Relaxed structures: Pb4CdSe2Te3

In Pb4CdSe2Te3, a fraction x of the Se atoms was replaced by S. Every composition used one cell of 10 atoms with 2 of these sites, and the atoms and the lattice relaxed.

Pb4CdSe2Te3 (Cm), relaxed in r2SCAN (VASP):
{"group": "Cm", "cell": {"a": 14.785, "b": 4.452, "c": 10.918, "beta": 119.37}, "sites": [["Cd", "2a", 0.1961, 0, 0.3139], ["Pb", "2a", 0.0925, 0.5, 0.8898], ["Pb", "2a", 0.3023, 0.5, 0.6822], ["Pb", "2a", 0.401, 0, 0.1138], ["Pb", "2a", 0.4989, 0.5, 0.4953], ["Se", "2a", 0.1119, 0.5, 0.4003], ["Se", "2a", 0.3991, 0, 0.5816], ["Te", "2a", 0.0053, 0, 0.0154], ["Te", "2a", 0.208, 0, 0.8001], ["Te", "2a", 0.2848, 0.5, 0.2076]]}

Pb4CdSe2Te3 (Cm), relaxed in PBEsol (VASP):
{"group": "Cm", "cell": {"a": 14.558, "b": 4.398, "c": 10.758, "beta": 119.31}, "sites": [["Cd", "2a", 0.3028, 0.5, 0.6841], ["Pb", "2a", 0.0991, 0.5, 0.8838], ["Pb", "2a", 0.1941, 0, 0.3148], ["Pb", "2a", 0.4079, 0, 0.1119], ["Pb", "2a", 0.4989, 0.5, 0.5058], ["Se", "2a", 0.1018, 0.5, 0.4203], ["Se", "2a", 0.3897, 0, 0.6004], ["Te", "2a", 0.2179, 0, 0.7933], ["Te", "2a", 0.292, 0.5, 0.2003], ["Te", "2a", 0.4958, 0.5, 0.9853]]}

Pb4CdSe2Te3 (Cm), relaxed in HSE06 (VASP):
{"group": "Cm", "cell": {"a": 14.741, "b": 4.441, "c": 10.896, "beta": 119.36}, "sites": [["Cd", "2a", 0.3039, 0.5, 0.6856], ["Pb", "2a", 0.0015, 0, 0.5044], ["Pb", "2a", 0.0988, 0.5, 0.8865], ["Pb", "2a", 0.1981, 0, 0.3179], ["Pb", "2a", 0.4068, 0, 0.1092], ["Se", "2a", 0.1007, 0.5, 0.4182], ["Se", "2a", 0.3883, 0, 0.6001], ["Te", "2a", 0.2152, 0, 0.7929], ["Te", "2a", 0.292, 0.5, 0.2], ["Te", "2a", 0.4947, 0.5, 0.9851]]}

Pb4CdSeSTe3 (Cm), relaxed in PBEsol (VASP):
{"group": "Cm", "cell": {"a": 14.474, "b": 4.372, "c": 10.698, "beta": 119.56}, "sites": [["Cd", "2a", 0.191, 0, 0.3168], ["Pb", "2a", 0.0042, 0, 0.492], ["Pb", "2a", 0.0914, 0.5, 0.8874], ["Pb", "2a", 0.3016, 0.5, 0.6767], ["Pb", "2a", 0.4035, 0, 0.1234], ["S", "2a", 0.1128, 0.5, 0.4018], ["Se", "2a", 0.3989, 0, 0.5754], ["Te", "2a", 0.0041, 0, 0.0159], ["Te", "2a", 0.2112, 0, 0.8026], ["Te", "2a", 0.2813, 0.5, 0.208]]}

Pb4CdS2Te3 (Cm), relaxed in PBEsol (VASP):
{"group": "Cm", "cell": {"a": 14.698, "b": 4.29, "c": 10.441, "beta": 117.29}, "sites": [["Cd", "2a", 0.3362, 0.5, 0.7161], ["Pb", "2a", 0.1039, 0.5, 0.8798], ["Pb", "2a", 0.199, 0, 0.3452], ["Pb", "2a", 0.4038, 0, 0.1127], ["Pb", "2a", 0.4961, 0.5, 0.4952], ["S", "2a", 0.0712, 0.5, 0.386], ["S", "2a", 0.3901, 0, 0.6014], ["Te", "2a", 0.0072, 0, 0.0003], ["Te", "2a", 0.2132, 0, 0.7659], ["Te", "2a", 0.2793, 0.5, 0.1974]]}

Pb4CdS2Te3 (Cm), relaxed in HSE06 (VASP):
{"group": "Cm", "cell": {"a": 14.974, "b": 4.33, "c": 10.623, "beta": 117.09}, "sites": [["Cd", "2a", 0.1642, 0, 0.2851], ["Pb", "2a", 0.0918, 0.5, 0.8841], ["Pb", "2a", 0.2959, 0.5, 0.6558], ["Pb", "2a", 0.3907, 0, 0.11], ["Pb", "2a", 0.499, 0.5, 0.5033], ["S", "2a", 0.1179, 0.5, 0.4036], ["S", "2a", 0.4317, 0, 0.6164], ["Te", "2a", 0.2199, 0, 0.8024], ["Te", "2a", 0.2908, 0.5, 0.2337], ["Te", "2a", 0.498, 0.5, 0.0057]]}
